Relaxed structures: Mo6GaAl

One point defect at a time was put into Mo6GaAl: Mo-on-Al antisite; Ga vacancy; Al-on-Ga antisite. The perfect cell has 32 atoms. Its lattice was held, and the atoms relaxed.

A neutral Mo-on-Al antisite in Mo6GaAl (Pm-3), 32-atom cell, relaxed in PBEsol (VASP):
{"group": "Im-3", "cell": {"a": 9.836}, "sites": [["Al", "6b", 0, 0, 0.5], ["Ga", "8c", 0.25, 0.25, 0.25], ["Mo", "2a", 0, 0, 0], ["Mo", "24g", 0, 0.1252, 0.2512], ["Mo", "24g", 0, 0.3748, 0.2481]]}

A neutral Ga vacancy in Mo6GaAl (Pm-3), 32-atom cell, relaxed in PBEsol (VASP):
{"group": "Im-3", "cell": {"a": 9.836}, "sites": [["Al", "8c", 0.25, 0.25, 0.25], ["Ga", "6b", 0, 0, 0.5], ["Mo", "24g", 0, 0.2452, 0.1233], ["Mo", "24g", 0, 0.2499, 0.3746]]}

A neutral Al-on-Ga antisite in Mo6GaAl (Pm-3), 32-atom cell, relaxed in PBEsol (VASP):
{"group": "Im-3", "cell": {"a": 9.836}, "sites": [["Al", "2a", 0, 0, 0], ["Al", "8c", 0.25, 0.25, 0.25], ["Ga", "6b", 0, 0, 0.5], ["Mo", "24g", 0, 0.2497, 0.3748], ["Mo", "24g", 0, 0.25, 0.1249]]}
